Crystal record: AlGa2B3N6 (P31m)

This crystal was modelled from AlBN2 (P3m1; itself made from AlN by substitution) by replacing 66.7% of the Al by Ga in an ordered pattern.

Structure relaxed by PBEsol in the program VASP. Also run on that structure: the hybrid HSE06@PBE (GPAW). Relaxed separately: LAK (VASP).

Computing times, on virtual CPUs of a shared Intel Xeon server
Method | k-points | One run
PBEsol (VASP) | 6×6×6 | not given
LAK (VASP) | 6×6×6 | not given
HSE06@PBE (GPAW) | 3×4×4 | 3.2 min on 2 CPUs
One run is the wall time to compute the 12-atom cell from scratch, at fixed geometry with those k-points, plus any analysis of its bands, orbitals and charges, which differs between methods.

The hardness isn't simulated, but is estimated as 0.151 times the shear modulus, by Teter's empirical rule. In tests on known covalent crystals, that was typically within 20% of the measured hardness, and at times 50% off. It leaves out the hardening of real samples by alloying, dopants and other defects.

Trigonal, P31m (No. 157), with a = 4.958 Å, c = 4.752 Å
B 3c (0, 0.3329, 0.483)
N 3c (0, 0.3269, 0.166), 2b (1/3, 2/3, 0.590), 1a (0, 0, 0.602)
Ga 2b (1/3, 2/3, 0.994)
Al 1a (0, 0, 0.001)

Al has 4 N at 1.80 to 1.90 Å; Ga has 4 N at 1.86 to 1.92 Å; B has 4 N at 1.51 to 1.74 Å.

Band gap (eV): PBEsol gives 3.68, HSE06@PBE gives 5.14, LAK gives 4.68
Formation energy (eV/atom): PBEsol gives −0.755, LAK gives −0.706
Volume per atom (Å³): PBEsol gives 8.43, LAK gives 8.66
Mean static permittivity: PBEsol gives 10.4
Bulk modulus (GPa): PBEsol gives 248
Vickers hardness estimate (GPa): PBEsol gives 21.3
Harmonic-mean electron mass (m_e): PBEsol gives 0.566
Harmonic-mean hole mass (m_e): PBEsol gives 0.78, LAK gives 0.75
Long-wavelength refractive index: PBEsol gives 2.30
Shear modulus (GPa): PBEsol gives 141
Debye temperature from elasticity (K): PBEsol gives 896

In PBEsol the gap is indirect; the valence edge is mainly N p.

At 0 K, PBEsol finds no imaginary vibration at the zone centre.